Relaxed structures: CaMgNH

Biaxial strain was applied to CaMgNH in the (100) plane. Positive strain is tensile. The atoms and the rest of the lattice relaxed, so that the only stress is the imposed one.

CaMgNH (I41md), unstable to distortion according to a learned potential, relaxed in PBE+D3(BJ) (VASP):
{"group": "I4_1md", "cell": {"a": 4.585, "c": 9.888}, "sites": [["Ca", "4a", 0, 0, 0.2312], ["H", "4a", 0, 0, 0.4942], ["Mg", "4a", 0, 0, 0.7811], ["N", "4a", 0, 0, 0.9935]]}

CaMgNH (I41md), unstable to distortion according to a learned potential, relaxed in LDA (CP2K):
{"group": "I4_1md", "cell": {"a": 4.543, "c": 10.026}, "sites": [["Ca", "4a", 0, 0, 0.2295], ["H", "4a", 0, 0, 0.4866], ["Mg", "4a", 0, 0, 0.7863], ["N", "4a", 0, 0, 0.9976]]}

CaMgNH (I41md), -1.5% biaxial strain in the (100) plane, relaxed in PBE (ABINIT):
{"group": "Imm2", "cell": {"a": 4.565, "b": 4.667, "c": 9.967}, "sites": [["Ca", "2a", 0, 0, 0.7702], ["Ca", "2b", 0, 0.5, 0.0195], ["H", "2a", 0, 0, 0.5037], ["H", "2b", 0, 0.5, 0.759], ["Mg", "2a", 0, 0, 0.2178], ["Mg", "2b", 0, 0.5, 0.4673], ["N", "2a", 0, 0, 0.0071], ["N", "2b", 0, 0.5, 0.2554]]}

CaMgNH (I41md), -0.75% biaxial strain in the (100) plane, relaxed in PBE (ABINIT):
{"group": "Imm2", "cell": {"a": 4.6, "b": 4.65, "c": 10.043}, "sites": [["Ca", "2a", 0, 0, 0.7707], ["Ca", "2b", 0, 0.5, 0.0204], ["H", "2a", 0, 0, 0.506], ["H", "2b", 0, 0.5, 0.7586], ["Mg", "2a", 0, 0, 0.2164], ["Mg", "2b", 0, 0.5, 0.4661], ["N", "2a", 0, 0, 0.0063], ["N", "2b", 0, 0.5, 0.2555]]}

CaMgNH (I41md), -0.75% biaxial strain in the (100) plane, relaxed in PBE+D3(BJ) (VASP):
{"group": "Imm2", "cell": {"a": 4.55, "b": 4.599, "c": 9.813}, "sites": [["Ca", "2a", 0, 0, 0.7682], ["Ca", "2b", 0, 0.5, 0.0178], ["H", "2a", 0, 0, 0.5035], ["H", "2b", 0, 0.5, 0.7565], ["Mg", "2a", 0, 0, 0.2203], ["Mg", "2b", 0, 0.5, 0.4699], ["N", "2a", 0, 0, 0.0073], ["N", "2b", 0, 0.5, 0.2564]]}

CaMgNH (I41md), -0.75% biaxial strain in the (100) plane, relaxed in LDA (CP2K):
{"group": "Imm2", "cell": {"a": 4.509, "b": 4.557, "c": 9.954}, "sites": [["Ca", "2a", 0, 0, 0.7701], ["Ca", "2b", 0, 0.5, 0.0196], ["H", "2a", 0, 0, 0.5112], ["H", "2b", 0, 0.5, 0.7634], ["Mg", "2a", 0, 0, 0.2152], ["Mg", "2b", 0, 0.5, 0.4651], ["N", "2a", 0, 0, 0.0032], ["N", "2b", 0, 0.5, 0.2523]]}

CaMgNH (I41md), +0.75% biaxial strain in the (100) plane, relaxed in PBE (ABINIT):
{"group": "Imm2", "cell": {"a": 4.619, "b": 4.669, "c": 10.195}, "sites": [["Ca", "2a", 0, 0, 0.228], ["Ca", "2b", 0, 0.5, 0.4776], ["H", "2a", 0, 0, 0.4905], ["H", "2b", 0, 0.5, 0.743], ["Mg", "2a", 0, 0, 0.786], ["Mg", "2b", 0, 0.5, 0.0359], ["N", "2a", 0, 0, 0.9949], ["N", "2b", 0, 0.5, 0.2441]]}

CaMgNH (I41md), +0.75% biaxial strain in the (100) plane, relaxed in PBE+D3(BJ) (VASP):
{"group": "Imm2", "cell": {"a": 4.573, "b": 4.619, "c": 9.961}, "sites": [["Ca", "2a", 0, 0, 0.2306], ["Ca", "2b", 0, 0.5, 0.4803], ["H", "2a", 0, 0, 0.4923], ["H", "2b", 0, 0.5, 0.7446], ["Mg", "2a", 0, 0, 0.7825], ["Mg", "2b", 0, 0.5, 0.0322], ["N", "2a", 0, 0, 0.9942], ["N", "2b", 0, 0.5, 0.2434]]}

CaMgNH (I41md), +0.75% biaxial strain in the (100) plane, relaxed in LDA (CP2K):
{"group": "Imm2", "cell": {"a": 4.529, "b": 4.577, "c": 10.105}, "sites": [["Ca", "2a", 0, 0, 0.229], ["Ca", "2b", 0, 0.5, 0.4785], ["H", "2a", 0, 0, 0.4845], ["H", "2b", 0, 0.5, 0.7366], ["Mg", "2a", 0, 0, 0.7877], ["Mg", "2b", 0, 0.5, 0.0377], ["N", "2a", 0, 0, 0.9984], ["N", "2b", 0, 0.5, 0.2476]]}

CaMgNH (I41md), +1.5% biaxial strain in the (100) plane, relaxed in PBE (ABINIT):
{"group": "Imm2", "cell": {"a": 4.603, "b": 4.704, "c": 10.271}, "sites": [["Ca", "2a", 0, 0, 0.2272], ["Ca", "2b", 0, 0.5, 0.4765], ["H", "2a", 0, 0, 0.489], ["H", "2b", 0, 0.5, 0.7442], ["Mg", "2a", 0, 0, 0.787], ["Mg", "2b", 0, 0.5, 0.0368], ["N", "2a", 0, 0, 0.9955], ["N", "2b", 0, 0.5, 0.2438]]}

CaMgNH (I41md), +1.5% biaxial strain in the (100) plane, other dimensions held, relaxed in PBE (ABINIT):
{"group": "Imm2", "cell": {"a": 4.635, "b": 4.704, "c": 10.271}, "sites": [["Ca", "2a", 0, 0, 0.2272], ["Ca", "2b", 0, 0.5, 0.4768], ["H", "2a", 0, 0, 0.4895], ["H", "2b", 0, 0.5, 0.7429], ["Mg", "2a", 0, 0, 0.7872], ["Mg", "2b", 0, 0.5, 0.0371], ["N", "2a", 0, 0, 0.9952], ["N", "2b", 0, 0.5, 0.2441]]}

CaMgNH (I41md), +1.5% biaxial strain in the (100) plane, other dimensions held, relaxed in PBE+D3(BJ) (VASP):
{"group": "Imm2", "cell": {"a": 4.585, "b": 4.653, "c": 10.035}, "sites": [["Ca", "2a", 0, 0, 0.2299], ["Ca", "2b", 0, 0.5, 0.4794], ["H", "2a", 0, 0, 0.491], ["H", "2b", 0, 0.5, 0.7444], ["Mg", "2a", 0, 0, 0.7838], ["Mg", "2b", 0, 0.5, 0.0335], ["N", "2a", 0, 0, 0.9946], ["N", "2b", 0, 0.5, 0.2434]]}

CaMgNH (I41md), +1.5% biaxial strain in the (100) plane, other dimensions held, relaxed in LDA (CP2K):
{"group": "Imm2", "cell": {"a": 4.543, "b": 4.612, "c": 10.18}, "sites": [["Ca", "2a", 0, 0, 0.2285], ["Ca", "2b", 0, 0.5, 0.4779], ["H", "2a", 0, 0, 0.4827], ["H", "2b", 0, 0.5, 0.7351], ["Mg", "2a", 0, 0, 0.7894], ["Mg", "2b", 0, 0.5, 0.0396], ["N", "2a", 0, 0, 0.999], ["N", "2b", 0, 0.5, 0.2479]]}
